Computed properties of Ti2TaZn6 (P6/mmm)

The starting structure is a calculated one from the Alexandria database (agm005792332).

How was it computed?
Structure relaxed by r2SCAN in our DFT code. Also run on that structure: the hybrid HSE06 (our DFT code). Relaxed separately: PBEsol (our DFT code) and the machine-learned potential PET-MAD-S 1.6.

Computing times, on virtual CPUs of a shared AMD EPYC server
Method | k-points | One run
r2SCAN (our DFT code) | 5×5×11 | 30 s on 1 CPU
r2SCAN (VASP) | 5×5×11 | not given
PBEsol (our DFT code) | 5×5×11 | 19 s on 1 CPU
r2SCAN+SOC (our DFT code) | 5×5×11 | 63 s on 1 CPU
HSE06 (our DFT code) | 5×5×10 | 82 s on 6 CPUs
HSEsol (our DFT code) | 5×5×10 | 42 s on 6 CPUs
PET-MAD-S 1.6 | n/a | under 1 s on 1 CPU
PBEsol+DMFT (w2dynamics) | 12×6×6 | not given
One run is the wall time to compute the 9-atom cell from scratch, at fixed geometry with those k-points, plus any analysis of its bands, orbitals and charges, which differs between methods. DMFT's k-points and times are for primitive cells, which can have fewer atoms, and one run covers its bands and all the iterations of its loop.

HSE06 tends to make a metal's bands too wide and its moments too large, so a GGA is often nearer to measurement. The density of states is a broadened average over interpolated bands, and can be 20% or more from the value at the Fermi level itself.

Where are the atoms?
The crystal is hexagonal (P6/mmm). Its primitive cell in extended XYZ format, in Å:
9
Lattice="7.302 0 0 -3.651 6.3237 0 0 0 2.9106" pbc="T T T"
Ti 0 4.216 0
Ti 3.651 2.108 0
Zn 2.441 0 1.455
Zn 4.861 0 1.455
Zn 1.22 2.114 1.455
Zn 2.431 4.21 1.455
Zn -1.22 2.114 1.455
Zn -2.431 4.21 1.455
Ta 0 0 0

What does the calculation predict?
Property | Method and value
Formation energy (eV/atom) | r2SCAN gives −0.156, PBEsol gives −0.136, PET-MAD-S 1.6 gives −0.178
Volume per atom (Å³) | r2SCAN gives 14.93, PBEsol gives 14.68, PET-MAD-S 1.6 gives 14.88
Bulk modulus (GPa) | PBEsol gives 134, PET-MAD-S 1.6 gives 105
Density of states at E_F (states/eV per atom) | r2SCAN gives 0.64, HSE06 gives 0.44, PBEsol gives 0.73
Shear modulus (GPa) | PBEsol gives 86, PET-MAD-S 1.6 gives 59
Debye temperature from elasticity (K) | PBEsol gives 431, PET-MAD-S 1.6 gives 358
Highest phonon at Γ (cm⁻¹) | PBEsol gives 272, PET-MAD-S 1.6 gives 257

It has no band gap in r2SCAN, and the states at the Fermi level are mainly Ti d. It has none in HSE06 or HSEsol either. Dynamical mean-field theory (PBEsol+DMFT in w2dynamics; U = 3.7 eV and J = 0.57 eV on Ti d) describes the paramagnet at 600 K. Such results depend on U and J. The paramagnet is a Fermi liquid. It has a mass enhancement of 1.3 and no large unscreened d moment.

What is known of its stability?
At 0 K, PBEsol finds no imaginary vibration at the zone centre.